Relaxed structures: CdHgS2

In CdHgS2, every Cd atom was replaced by Zn or Pb. Each began in the structure of CdHgS2, and the atoms and the lattice relaxed within its symmetry.

ZnHgS2 (P3m1), held on the lattice of CdHgS2, relaxed in PBE (VASP):
{"group": "P3m1", "cell": {"a": 4.224, "c": 6.877}, "sites": [["Hg", "1a", 0, 0, 0.495], ["S", "1a", 0, 0, 0.1072], ["S", "1b", "1/3", "2/3", 0.6457], ["Zn", "1b", "1/3", "2/3", 0.998]]}
